Relaxed structures: Pb5S3Se2

Films of Pb5S3Se2 with (11-20) faces were cut to different thicknesses. Each has the bulk's composition, and bare surfaces. Indices refer to the conventional cell of the ordered crystal (R-3m). On the cubic axes of the simpler crystal in which S and Se aren't told apart, (11-20) is of the type {110}. The in-plane lattice was held at the bulk's, and all atoms relaxed.

The (11-20) surface of Pb5S3Se2 (R-3m), 4.2 Å film, relaxed in PBEsol (VASP):
20
Lattice="17.4366 0 0 -1.0261 7.254 0 0 0 15.1149" pbc="T T F"
Pb 6.705 2.123 6.522
Pb 9.706 5.131 6.522
Pb 13.742 0.877 6.565
Pb -0.513 3.627 6.62
Pb 2.668 6.377 6.565
Se 1.601 1.394 6.653
Se 14.809 5.86 6.653
S 8.718 0 6.917
S 11.72 2.992 6.908
S 4.691 4.262 6.908
S 5.204 0.635 8.207
S 8.205 3.627 8.198
S 11.207 6.619 8.207
Pb 0 0 8.495
Se 15.322 2.233 8.462
Se 1.088 5.021 8.462
Pb 10.219 1.504 8.593
Pb 3.181 2.75 8.55
Pb 13.229 4.504 8.55
Pb 6.192 5.75 8.593

The (11-20) surface of Pb5S3Se2 (R-3m), 6.3 Å film, relaxed in PBEsol (VASP):
30
Lattice="17.4366 0 0 -1.0261 7.254 0 0 0 17.2298" pbc="T T F"
Se 1.49 1.498 6.534
Se 14.921 5.756 6.534
S 8.718 0 6.621
Pb 13.576 0.869 6.587
Pb 6.862 1.973 6.649
S 11.848 2.845 6.644
Pb -0.513 3.627 6.572
S 4.562 4.409 6.644
Pb 9.548 5.281 6.649
Pb 2.834 6.385 6.587
Pb 0 0 8.615
S 5.311 0.735 8.615
Pb 10.334 1.592 8.615
Se 15.275 2.159 8.615
Pb 3.059 2.769 8.615
S 8.205 3.627 8.615
Pb 13.351 4.485 8.615
Se 1.135 5.095 8.615
Pb 6.076 5.662 8.615
S 11.099 6.519 8.615
S 8.718 0 10.609
Pb 13.576 0.869 10.643
Pb 6.862 1.973 10.581
S 11.848 2.845 10.586
S 4.562 4.409 10.586
Pb 9.548 5.281 10.581
Pb 2.834 6.385 10.643
Se 1.49 1.498 10.696
Pb -0.513 3.627 10.657
Se 14.921 5.756 10.696

The (11-20) surface of Pb5S3Se2 (R-3m), 8.5 Å film, relaxed in PBEsol (VASP):
40
Lattice="17.4366 0 0 -1.0261 7.254 0 0 0 19.3447" pbc="T T F"
Pb 13.697 0.813 6.53
Se 1.621 1.434 6.486
Pb 6.708 2.135 6.546
Pb -0.513 3.627 6.5
Pb 9.702 5.119 6.546
Se 14.79 5.82 6.486
Pb 2.713 6.441 6.53
S 11.696 2.932 6.733
S 4.714 4.322 6.733
S 8.718 0 6.776
S 5.192 0.672 8.289
S 8.205 3.627 8.273
S 11.218 6.582 8.289
Pb 0 0 8.353
Se 15.343 2.216 8.388
Pb 3.172 2.824 8.431
Pb 13.239 4.43 8.431
Se 1.068 5.038 8.388
Pb 10.224 1.48 8.519
Pb 6.186 5.774 8.519
Pb 6.699 2.147 10.825
Pb 9.711 5.107 10.825
Pb 13.752 0.803 10.913
Pb 2.659 6.451 10.913
Se 1.581 1.411 10.956
Pb -0.513 3.627 10.992
Se 14.83 5.843 10.956
S 8.718 0 11.072
S 11.731 2.955 11.055
S 4.679 4.299 11.055
S 5.228 0.695 12.612
S 8.205 3.627 12.569
S 11.183 6.559 12.612
Pb 0 0 12.845
Pb 10.215 1.492 12.799
Pb 3.226 2.814 12.815
Pb 13.184 4.44 12.815
Pb 6.195 5.762 12.799
Se 15.303 2.193 12.859
Se 1.108 5.061 12.859
